Relaxed structures: RhCo7

In RhCo7, one Co atom in 21 (site 2 of 3) was replaced by Ni or Ru. All runs used one cell of 24 atoms, in which the atoms and the lattice relaxed.

Ni substituting for Co (site 2 of 3) in RhCo7 (P-6m2), 1 in 21, spin-polarized, relaxed in PBEsol:
24
Lattice="2.5011 4.3321 -4.0174 2.5022 -4.3324 -4.0171 -5.0031 0.0007 -4.0171" pbc="T T T"
Ni -1.22 -2.183 -8.034
Co 1.219 -2.185 -8.03
Co 0.005 -0.001 -8.041
Co 2.502 0.038 -8.034
Co -1.284 2.147 -8.035
Co 1.286 2.146 -8.029
Co -2.498 4.329 -8.028
Co -1.247 -3.609 -6.023
Co 1.25 -3.61 -6.022
Rh -2.501 -1.445 -6.024
Co 0 -1.444 -6.024
Rh 2.504 -1.444 -6.028
Co -1.252 0.724 -6.029
Co 1.251 0.725 -6.027
Co 3.748 0.724 -6.026
Co -2.501 2.885 -6.029
Rh 0 2.888 -6.026
Co 2.499 2.886 -6.025
Co 1.213 -2.183 -4.021
Co -2.501 0.038 -4.022
Co -0.001 0.001 -4.017
Co 2.497 0.041 -4.014
Co 1.286 2.145 -4.023
Co 1.251 0.722 -2.01

Ni substituting for Co (site 2 of 3) in RhCo7 (P-6m2), 1 in 21, spin-polarized, relaxed in r2SCAN:
24
Lattice="2.5191 4.3633 -4.0625 2.5206 -4.3644 -4.0628 -5.04 0.0007 -4.0628" pbc="T T T"
Co 0.009 -0.004 -12.162
Co 0.008 -0.007 -8.152
Ni -1.242 -2.192 -8.125
Co 1.219 -2.2 -8.112
Co -2.526 0.034 -8.111
Co 2.523 0.037 -8.125
Co -1.291 2.161 -8.125
Co 1.304 2.159 -8.095
Co -1.251 -3.631 -6.097
Co 1.265 -3.639 -6.081
Rh -2.514 -1.463 -6.091
Co 0.004 -1.452 -6.104
Rh 2.531 -1.456 -6.097
Co -3.781 0.723 -6.084
Co -1.256 0.725 -6.107
Co 1.254 0.728 -6.1
Co 3.762 0.737 -6.094
Co -2.521 2.899 -6.091
Rh -0.008 2.913 -6.094
Co 2.516 2.913 -6.088
Co 1.228 -2.194 -4.077
Co -2.525 0.045 -4.076
Co -0.011 0.006 -4.063
Co 1.301 2.154 -4.092

Ru substituting for Co (site 2 of 3) in RhCo7 (P-6m2), 1 in 21, spin-polarized, relaxed in PBEsol:
24
Lattice="2.5114 4.3499 -4.0243 2.5096 -4.3465 -4.0218 -5.0189 0.0001 -4.0218" pbc="T T T"
Co 1.259 0.713 -10.043
Ru -1.223 -2.19 -8.044
Co 0.016 0.026 -8.041
Co 2.516 0.046 -8.046
Co -1.288 2.15 -8.045
Co 1.289 2.157 -8.044
Co 1.252 -3.621 -6.033
Rh -2.523 -1.444 -6.021
Co 0.013 -1.438 -6.019
Rh 2.5 -1.437 -6.046
Co -1.255 0.728 -6.034
Co 1.26 0.732 -6.033
Co 3.766 0.727 -6.035
Co -2.494 2.905 -6.049
Rh 0.007 2.897 -6.035
Co 2.509 2.895 -6.036
Co 1.195 -2.191 -4.021
Co -2.496 0.017 -4.021
Co -0.003 0.004 -4.023
Co 2.496 0.063 -4.025
Co -1.261 2.155 -4.025
Co 1.289 2.158 -4.026
Co 2.498 4.325 -4.028
Co 1.253 0.71 -2.027

Ru substituting for Co (site 2 of 3) in RhCo7 (P-6m2), 1 in 21, spin-polarized, relaxed in r2SCAN:
24
Lattice="2.5386 4.397 -4.0951 2.5062 -4.3811 -4.0981 -5.0473 -0.0201 -4.0981" pbc="T T T"
Co 1.24 0.721 -10.179
Ru -1.223 -2.23 -8.195
Co 0.035 0.021 -8.162
Co 2.556 0.053 -8.198
Co -1.279 2.134 -8.189
Co 1.225 -3.641 -6.155
Rh 2.491 -1.449 -6.176
Co -2.514 2.94 -6.209
Rh -2.549 -1.455 -6.116
Co -0.009 -1.454 -6.081
Co -1.283 0.737 -6.137
Co 1.264 0.738 -6.144
Co 3.785 0.744 -6.145
Rh 0.008 2.925 -6.145
Co 2.53 2.93 -6.146
Co -1.236 -2.223 -4.102
Co 1.201 -2.21 -4.08
Co -2.508 -0.016 -4.076
Co -0.003 0 -4.097
Co 2.513 0.062 -4.114
Co -1.242 2.177 -4.118
Co 1.305 2.179 -4.092
Co 2.536 4.353 -4.127
Co 1.253 0.732 -2.114
